Crystal record: BaPbTeSe (R3m)

This crystal was built from BaPbSSe (R3m; itself made from PbS by substitution) by replacing S by Te.

Method
The geometry is from PBE (VASP, 520 eV cutoff) under symmetry constraints. Single-point runs followed with G0W0@PBE (VASP) and GLLB-SC (GPAW). Values from the machine-learned potential SevenNet-0 follow a separate relaxation.

Computing times, on virtual CPUs of a shared server
Method | k-points | One run
PBE (VASP) | 7×7×7 | not given
GLLB-SC (GPAW) | 7×7×7 | 2.8 min on 2 CPUs
HSE06@PBE (GPAW) | 4×4×4 | 4.6 min on 4 CPUs
G0W0@PBE (VASP) | 3×3×3 | not given
SevenNet-0 | n/a | under 1 s on 1 CPU
One run is the wall time to compute the 4-atom cell from scratch, at fixed geometry with those k-points, plus any analysis of its bands, orbitals and charges, which differs between methods.

The G0W0@PBE k-mesh misses a band edge, which was reached by a step of 0.19 eV along the PBE bands. Spin-orbit coupling is left out of the properties listed below, though the crystal holds Pb and Te.

Structure
The crystal is trigonal (R3m). Its primitive cell in extended XYZ format, in Å:
4
Lattice="-4.7055 0 0 -2.3528 -4.0751 0 2.3528 1.3584 7.6633" pbc="T T T"
Te -4.706 -2.717 1.752
Se 0 0 5.818
Ba -2.353 -1.358 4.003
Pb -4.706 -2.717 7.586

Ba has 3 Se at 3.27 and 3 Te at 3.53 Å.

Stability
At 0 K, PBE finds no imaginary vibration at the zone centre.

Properties
Property | Method and value
Band gap (eV) | PBE gives 1.60, G0W0@PBE gives 2.15, GLLB-SC gives 2.97
Formation energy (eV/atom) | PBE gives −1.177, SevenNet-0 gives −1.240
Volume per atom (Å³) | PBE gives 36.74, SevenNet-0 gives 36.50
Bulk modulus (GPa) | SevenNet-0 gives 37
Harmonic-mean electron mass (m_e) | PBE gives 0.215, GLLB-SC gives 0.269
Harmonic-mean hole mass (m_e) | PBE gives 0.57, GLLB-SC gives 0.65
Highest TO phonon at Γ (cm⁻¹) | PBE gives 118, SevenNet-0 gives 124

In PBE the gap is direct; the valence edge is mainly Te p and Se p; the conduction edge is mainly Pb p.